Relaxed structures: Pd3Te4

In Pd3Te4, one Te atom in 16 (4-fold site) was replaced by Se, Br or I. All runs used one cell of 28 atoms, in which the atoms and the lattice relaxed.

Se substituting for Te (4-fold site) in Pd3Te4 (C2/m), 1 in 16, relaxed in r2SCAN:
28
Lattice="-3.6673 4.165 5.9199 -3.6673 -4.165 5.9199 9.5738 -4.165 5.9986" pbc="T T T"
Te -0.158 -0.003 2.747
Te 3.079 -2.082 3.271
Pd 0.514 -2.082 4.338
Te -1.816 -2.082 5.807
Te -1.785 2.082 5.807
Pd 9.558 -4.163 6.003
Pd 2.936 -2.082 6.021
Te 1.083 -4.156 6.128
Te 1.083 -0.009 6.128
Pd -1.259 -4.17 7.59
Pd 5.387 -2.082 7.584
Pd -1.259 0.005 7.59
Se 3.002 -2.082 8.659
Te -3.825 0.003 8.667
Te 6.067 -4.17 9.172
Te -0.592 -2.082 9.152
Pd 3.485 -4.118 10.222
Pd -3.133 -2.082 10.244
Pd 3.485 -0.047 10.222
Te 1.149 -4.148 11.719
Te 1.149 -0.017 11.719
Pd 5.891 -4.167 11.923
Pd -0.729 -2.082 11.889
Te 3.988 -6.247 11.988
Te 4.028 -2.082 12.015
Pd 1.715 -2.082 13.512
Te -0.852 -2.082 14.611
Te 2.4 -4.16 15.092

Se substituting for Te (4-fold site) in Pd3Te4 (C2/m), 1 in 16, relaxed in PBEsol:
28
Lattice="-3.634 4.1587 5.8919 -3.634 -4.1587 5.8919 9.2583 -4.1587 5.8286" pbc="T T T"
Te -0.199 -0.002 2.714
Te 2.995 -2.079 3.205
Pd 0.44 -2.079 4.275
Pd 9.241 -4.157 5.833
Te -1.833 -2.079 5.764
Te -1.807 2.079 5.756
Pd 2.784 -2.079 5.938
Te 0.996 -4.158 6.033
Te 0.996 -0.001 6.033
Pd -1.281 -4.165 7.521
Pd 5.167 -2.079 7.463
Pd -1.281 0.006 7.521
Se 2.759 -2.079 8.546
Te -3.833 0.002 8.606
Te 5.826 -4.161 9.01
Te -0.592 -2.079 9.043
Pd 3.254 -4.112 10.062
Pd -3.163 -2.079 10.14
Pd 3.254 -0.047 10.062
Te 0.987 -4.151 11.585
Te 0.987 -0.007 11.585
Pd 5.607 -4.16 11.725
Pd -0.825 -2.079 11.748
Te 3.763 -6.238 11.812
Te 3.792 -2.079 11.827
Pd 1.544 -2.079 13.351
Te -1.014 -2.079 14.449
Te 2.192 -4.157 14.902

Br substituting for Te (4-fold site) in Pd3Te4 (C2/m), 1 in 16, relaxed in r2SCAN:
28
Lattice="-3.6728 4.1509 5.9751 -3.6728 -4.1509 5.9751 9.6216 -4.1509 6.0731" pbc="T T T"
Te -0.15 0.004 2.755
Te 3.107 -2.075 3.245
Pd 0.541 -2.075 4.337
Te -1.784 -2.075 5.839
Pd 3.023 -2.075 5.903
Te -1.789 2.075 5.865
Pd -3.646 -4.151 5.982
Pd -3.646 0 5.982
Te 1.095 -4.152 6.145
Te 1.095 0.001 6.145
Pd 5.541 -2.075 7.634
Pd -1.246 -4.14 7.651
Pd -1.246 -0.011 7.651
Br 2.731 -2.075 8.703
Te -3.823 -0.004 8.73
Te 6.041 -4.136 9.291
Te -0.689 -2.075 9.287
Pd -3.181 -2.075 10.336
Pd 3.532 -4.167 10.434
Pd 3.532 0.016 10.434
Te 1.21 -4.163 11.887
Te 1.21 0.012 11.887
Pd -0.703 -2.075 12.035
Te 4.137 -6.226 12.16
Te 4.065 -2.075 12.195
Pd 1.728 -2.075 13.675
Te -0.809 -2.075 14.8
Te 2.368 -4.166 15.266

Br substituting for Te (4-fold site) in Pd3Te4 (C2/m), 1 in 16, relaxed in PBEsol:
28
Lattice="-3.6527 4.1431 5.9464 -3.6527 -4.1431 5.9464 9.2943 -4.1431 5.8752" pbc="T T T"
Te -0.21 0.003 2.72
Te 3.014 -2.072 3.174
Pd 0.453 -2.072 4.274
Te -1.819 -2.072 5.789
Pd 2.867 -2.072 5.827
Te -1.814 2.072 5.811
Pd -3.629 0.006 5.947
Te 0.997 -4.133 6.062
Te 0.997 -0.01 6.062
Pd 5.299 -2.072 7.467
Pd -1.288 -4.134 7.577
Pd -1.288 -0.009 7.577
Br 2.558 -2.072 8.583
Te -3.863 -0.003 8.666
Te 5.804 -4.125 9.095
Te -0.75 -2.072 9.176
Pd 3.282 -4.134 10.234
Pd -3.232 -2.072 10.241
Pd 3.282 -0.009 10.234
Te 1.013 -4.141 11.719
Te 1.013 -0.003 11.719
Te 3.862 -6.215 11.932
Pd -0.849 -2.072 11.896
Pd -7.282 -0.006 11.893
Te 3.814 -2.072 11.993
Pd 1.528 -2.072 13.492
Te -1.012 -2.072 14.62
Te 2.151 -4.162 15.041

I substituting for Te (4-fold site) in Pd3Te4 (C2/m), 1 in 16, relaxed in r2SCAN:
28
Lattice="-3.6894 4.1639 5.9982 -3.6894 -4.1639 5.9982 9.6269 -4.1639 6.0736" pbc="T T T"
Te -0.16 -0.002 2.758
Te 3.105 -2.082 3.234
Pd 0.539 -2.082 4.345
Te -1.791 -2.082 5.856
Pd 3.016 -2.082 5.903
Te -1.814 2.082 5.88
Pd -3.66 -4.159 6.001
Pd -3.66 -0.005 6.001
Te 1.076 -4.179 6.138
Te 1.076 0.015 6.138
Pd -1.263 -4.158 7.663
Pd 5.52 -2.082 7.661
Pd -1.263 -0.006 7.663
I 2.696 -2.082 8.738
Te -3.85 0.002 8.756
Te 6.07 -4.158 9.312
Te -0.751 -2.082 9.308
Pd -3.234 -2.082 10.365
Pd 3.532 -4.19 10.473
Pd 3.532 0.026 10.473
Te 1.196 -4.172 11.925
Te 1.196 0.008 11.925
Pd -0.722 -2.082 12.068
Te 4.114 -6.246 12.205
Te 4.068 -2.082 12.252
Pd 1.716 -2.082 13.714
Te -0.819 -2.082 14.843
Te 2.38 -4.17 15.31

I substituting for Te (4-fold site) in Pd3Te4 (C2/m), 1 in 16, relaxed in PBEsol:
28
Lattice="-3.6655 4.1579 5.9674 -3.6655 -4.1579 5.9674 9.2945 -4.1579 5.8764" pbc="T T T"
Te -0.213 -0.002 2.723
Te 3.02 -2.079 3.156
Pd 0.453 -2.079 4.278
Te -1.825 -2.079 5.803
Pd 2.864 -2.079 5.815
Te -1.836 2.079 5.826
Pd -3.641 -4.158 5.966
Pd -3.641 0 5.966
Te 0.98 -4.158 6.052
Te 0.98 0 6.052
Pd 5.258 -2.079 7.503
Pd -1.295 -4.151 7.585
Pd -1.295 -0.007 7.585
I 2.538 -2.079 8.602
Te -3.879 0.002 8.691
Te 5.824 -4.153 9.118
Te -0.797 -2.079 9.194
Pd 3.277 -4.169 10.276
Pd -3.272 -2.079 10.27
Pd 3.277 0.011 10.276
Te 0.998 -4.15 11.754
Te 0.998 -0.008 11.754
Pd -0.868 -2.079 11.925
Te 3.837 -6.237 11.994
Te 3.815 -2.079 12.043
Pd 1.513 -2.079 13.527
Te -1.03 -2.079 14.659
Te 2.158 -4.163 15.085
